Relaxed structures: InAlSb2

In InAlSb2, one Sb atom in 16 was replaced by Ge, Sn or Te. All runs used one cell of 32 atoms, in which the atoms and the lattice relaxed.

Ge substituting for Sb in InAlSb2 (P-4m2), 1 in 16, relaxed in r2SCAN (VASP):
{"group": "Fmm2", "cell": {"a": 17.873, "b": 17.901, "c": 12.71}, "sites": [["Al", "8d", 0.1177, 0, 0.1324], ["Al", "8d", 0.1258, 0, 0.6247], ["Al", "16e", 0.1241, 0.2497, 0.6245], ["Ge", "4a", 0, 0, 0.2375], ["In", "8c", 0, 0.1149, 0.3654], ["In", "8c", 0, 0.1258, 0.8759], ["In", "16e", 0.2498, 0.1245, 0.376], ["Sb", "4a", 0, 0, 0.7422], ["Sb", "8b", 0.25, 0.25, 0.2417], ["Sb", "8c", 0, 0.248, 0.2437], ["Sb", "8d", 0.2482, 0, 0.2411], ["Sb", "16e", 0.1228, 0.1247, 0.5067], ["Sb", "16e", 0.1249, 0.1239, 0.0103]]}

Sn substituting for Sb in InAlSb2 (P-4m2), 1 in 16, relaxed in r2SCAN (VASP):
{"group": "Fmm2", "cell": {"a": 17.967, "b": 17.974, "c": 12.772}, "sites": [["Al", "8c", 0, 0.1247, 0.6249], ["Al", "8c", 0, 0.1252, 0.1243], ["Al", "16e", 0.2498, 0.1245, 0.1245], ["In", "8d", 0.1208, 0, 0.8774], ["In", "8d", 0.125, 0, 0.374], ["In", "16e", 0.1252, 0.2491, 0.875], ["Sb", "4a", 0, 0, 0.5078], ["Sb", "8b", 0.25, 0.25, 0.0087], ["Sb", "8c", 0, 0.2495, 0.5081], ["Sb", "8d", 0.2494, 0, 0.0066], ["Sb", "16e", 0.1251, 0.1258, 0.2419], ["Sb", "16e", 0.1253, 0.1241, 0.7413], ["Sn", "4a", 0, 0, 0.0129]]}

Te substituting for Sb in InAlSb2 (P-4m2), 1 in 16, relaxed in r2SCAN (VASP):
{"group": "Fmm2", "cell": {"a": 18.012, "b": 18.045, "c": 12.837}, "sites": [["Al", "8d", 0.1252, 0, 0.6258], ["Al", "8d", 0.1278, 0, 0.1209], ["Al", "16e", 0.1256, 0.2499, 0.1249], ["In", "8c", 0, 0.1249, 0.8738], ["In", "8c", 0, 0.1305, 0.3804], ["In", "16e", 0.2496, 0.1252, 0.8746], ["Sb", "4a", 0, 0, 0.7412], ["Sb", "8b", 0.25, 0.25, 0.2417], ["Sb", "8c", 0, 0.2496, 0.7395], ["Sb", "8d", 0.2497, 0, 0.2423], ["Sb", "16e", 0.1244, 0.1255, 0.0082], ["Sb", "16e", 0.1265, 0.1246, 0.5097], ["Te", "4a", 0, 0, 0.2407]]}
